Cubic Ti3AuC from first principles

This crystal was built from Ti3TlC (Pm-3m) by replacing Tl by Au.

GPAW relaxed the cell in PBEsol, with GPAW's PBE PAW data sets, plane waves to 550 eV, Gaussian smearing of 0.1 eV. A copy was also relaxed with the machine-learned potential MACE-MPA-0 and PBE (VASP).

Computing times, on virtual CPUs of a shared server
Method | k-points | One run
PBEsol (GPAW) | 9×9×9 | 37 s on 2 CPUs
PBE (VASP) | 9×9×9 | not given
rSCAN (VASP) | 9×9×9 | not given
MACE-MPA-0 | n/a | under 1 s on 1 CPU
One run is the wall time to compute the 5-atom cell from scratch, at fixed geometry with those k-points, plus any analysis of its bands, orbitals and charges, which differs between methods.

The density of states is a broadened average over interpolated bands, and can be 20% or more from the value at the Fermi level itself. The formation energy's elemental references include diamond-cubic C.

Property | Method and value
Formation energy (eV/atom) | PBEsol gives −0.691, MACE-MPA-0 gives −0.615, PBE gives −0.659
Volume per atom (Å³) | PBEsol gives 14.17, MACE-MPA-0 gives 14.34, PBE gives 14.62
Bulk modulus (GPa) | PBEsol gives 187, MACE-MPA-0 gives 177, PBE gives 171
Density of states at E_F (states/eV per atom) | PBEsol gives 0.49, PBE gives 0.53
Shear modulus (GPa) | PBEsol gives 120, MACE-MPA-0 gives 73, PBE gives 111
Debye temperature from elasticity (K) | PBEsol gives 519, MACE-MPA-0 gives 411, PBE gives 503
Highest phonon at Γ (cm⁻¹) | PBEsol gives 707, MACE-MPA-0 gives 460, PBE gives 678

It has no band gap in PBEsol, and the states at the Fermi level are mainly Ti d.

At 0 K, PBEsol finds no imaginary vibration at the zone centre, though MACE-MPA-0 finds it unstable, with imaginary vibration in a supercell of 40 atoms (down to 42i cm⁻¹).

Cubic, Pm-3m (No. 221), with a = 4.138 Å
C 1b (1/2, 1/2, 1/2)
Ti 3c (0, 1/2, 1/2)
Au 1a (0, 0, 0)